Computed properties of CdHg4Te5 (I-4)

The starting structure is that of HgTe (F-43m), with 1/5 of the Hg replaced by Cd in one ordered arrangement.

Structure relaxed by r2SCAN in our DFT code. Also run on that structure: the hybrid HSE06 (VASP).

Computing times, on virtual CPUs of a shared Intel Xeon server
Method | k-points | One run
r2SCAN (our DFT code) | 4×4×4 | 2.7 min on 1 CPU
mBJ (VASP) | 4×4×4 | not given
HSE06 (VASP) | 2×2×2 | not given
B1WC (VASP) | 2×2×2 | not given
One run is the wall time to compute the 10-atom cell from scratch, at fixed geometry with those k-points, plus any analysis of its bands, orbitals and charges, which differs between methods.

Spin-orbit coupling is left out of the properties listed below, though the crystal holds Hg and Te. For the thermal conductivity, force constants were fitted to randomly displaced supercells, with k-meshes of their own, for the phonons' Boltzmann equation with three-phonon, four-phonon and isotope scattering. The crystal is perfect, ordered and at its 0 K volume, and conduction and scattering by electrons are left out. With r2SCAN or PBEsol, half of about 90 measured crystals came within a fifth and nine in ten within a factor of 2, not counting the softest and most anharmonic, for which no value is given. Heat that tunnels between modes is added, by Wigner's formula. Where a gap was too narrow for Born charges, long-range dipole forces are left out, which in tests changed a value by up to about 10%. A random alloy can conduct several times less than an ordered one, and tens of times less if its masses differ widely.

The crystal is tetragonal (I-4). Its primitive cell in extended XYZ format, in Å:
10
Lattice="-5.195 5.195 3.2849 5.195 -5.195 3.2849 5.195 5.195 -3.2849" pbc="T T T"
Cd 0 0 3.285
Te 1.036 2.076 1.645
Te 5.195 0 1.642
Te 4.159 3.119 -1.639
Te 3.119 6.231 1.639
Te 2.076 -1.036 4.924
Hg 2.078 4.155 3.286
Hg 1.04 7.273 -0.001
Hg 4.155 -2.078 3.283
Hg 3.117 1.04 0.001

Band gap (eV): r2SCAN gives 0.00, HSE06 gives 0.22
Formation energy (eV/atom): r2SCAN gives −0.270
Volume per atom (Å³): r2SCAN gives 35.46
Mean lattice thermal conductivity at 300 K (W/(m K)): r2SCAN gives 0.769

It has no band gap in r2SCAN. PBEsol in our DFT code disagrees on the mean lattice thermal conductivity at 300 K, giving 1.305 W/(m K).

The measured highest zone-centre phonon is 152 cm⁻¹ at 300 K (Polit, 2011; on samples of about this composition whose sites are disordered), while r2SCAN gives 145 cm⁻¹. The measured band gap is 0.155 eV at 295 K (quoted by Zhou et al., 2025; on samples of about this composition whose sites are disordered), while HSE06 gives 0.22 eV.

At 0 K, r2SCAN finds no imaginary vibration at the zone centre, though the machine-learned potential PET-OMAD-S finds a vibration that is very soft or unstable.